Relaxed structures: Ti4FeS8

Hydrostatic pressure was applied to Ti4FeS8. The atoms and the lattice relaxed at each pressure.

Ti4FeS8 (C2/m), relaxed in r2SCAN (VASP):
{"group": "C2/m", "cell": {"a": 11.095, "b": 6.803, "c": 8.023, "beta": 133.13}, "sites": [["Fe", "2a", 0, 0, 0], ["S", "4i", 0.0345, 0, 0.3225], ["S", "4i", 0.0498, 0.5, 0.335], ["S", "8j", 0.2006, 0.2409, 0.1652], ["Ti", "4h", 0, 0.2614, 0.5], ["Ti", "4i", 0.2384, 0.5, 0.9935]]}

Ti4FeS8 (C2/m), relaxed in PBEsol (VASP):
{"group": "C2/m", "cell": {"a": 10.92, "b": 6.654, "c": 7.873, "beta": 133.33}, "sites": [["Fe", "2a", 0, 0, 0], ["S", "4i", 0.0406, 0, 0.3253], ["S", "4i", 0.0536, 0.5, 0.3339], ["S", "8j", 0.1977, 0.2436, 0.1666], ["Ti", "4h", 0, 0.2601, 0.5], ["Ti", "4i", 0.2399, 0.5, 0.9946]]}

Ti4FeS8 (C2/m), at 2.5 GPa, relaxed in r2SCAN (VASP):
{"group": "C2/m", "cell": {"a": 10.973, "b": 6.743, "c": 7.943, "beta": 133.07}, "sites": [["Fe", "2a", 0, 0, 0], ["S", "4i", 0.0369, 0, 0.324], ["S", "4i", 0.0519, 0.5, 0.3349], ["S", "8j", 0.1997, 0.2423, 0.1661], ["Ti", "4h", 0, 0.2611, 0.5], ["Ti", "4i", 0.2384, 0.5, 0.9937]]}

Ti4FeS8 (C2/m), at 2.5 GPa, relaxed in PBEsol (VASP):
{"group": "C2/m", "cell": {"a": 10.815, "b": 6.596, "c": 7.801, "beta": 133.3}, "sites": [["Fe", "2a", 0, 0, 0], ["S", "4i", 0.0432, 0, 0.3272], ["S", "4i", 0.0554, 0.5, 0.3334], ["S", "8j", 0.1969, 0.2452, 0.1677], ["Ti", "4h", 0, 0.2599, 0.5], ["Ti", "4i", 0.2401, 0.5, 0.9947]]}

Ti4FeS8 (C2/m), at 5 GPa, relaxed in r2SCAN (VASP):
{"group": "C2/m", "cell": {"a": 10.872, "b": 6.689, "c": 7.874, "beta": 133.05}, "sites": [["Fe", "2a", 0, 0, 0], ["S", "4i", 0.0391, 0, 0.3255], ["S", "4i", 0.0536, 0.5, 0.3346], ["S", "8j", 0.1989, 0.2435, 0.1669], ["Ti", "4h", 0, 0.2608, 0.5], ["Ti", "4i", 0.2385, 0.5, 0.9939]]}

Ti4FeS8 (C2/m), at 5 GPa, relaxed in PBEsol (VASP):
{"group": "C2/m", "cell": {"a": 10.725, "b": 6.544, "c": 7.739, "beta": 133.29}, "sites": [["Fe", "2a", 0, 0, 0], ["S", "4i", 0.0455, 0, 0.3289], ["S", "4i", 0.0569, 0.5, 0.333], ["S", "8j", 0.1962, 0.2467, 0.1686], ["Ti", "4h", 0, 0.2597, 0.5], ["Ti", "4i", 0.2404, 0.5, 0.9948]]}

Ti4FeS8 (C2/m), at 10 GPa, relaxed in r2SCAN (VASP):
{"group": "C2/m", "cell": {"a": 10.707, "b": 6.592, "c": 7.759, "beta": 133.04}, "sites": [["Fe", "2a", 0, 0, 0], ["S", "4i", 0.0429, 0, 0.328], ["S", "4i", 0.0563, 0.5, 0.3341], ["S", "8j", 0.1975, 0.2457, 0.1683], ["Ti", "4h", 0, 0.2604, 0.5], ["Ti", "4i", 0.2389, 0.5, 0.9941]]}

Ti4FeS8 (C2/m), at 10 GPa, relaxed in PBEsol (VASP):
{"group": "C2/m", "cell": {"a": 10.576, "b": 6.451, "c": 7.633, "beta": 133.3}, "sites": [["Fe", "2a", 0, 0, 0], ["S", "4i", 0.0495, 0, 0.332], ["S", "4i", 0.0594, 0.5, 0.3321], ["S", "8j", 0.195, 0.2492, 0.1701], ["Ti", "4h", 0, 0.2594, 0.5], ["Ti", "4i", 0.2409, 0.5, 0.9949]]}
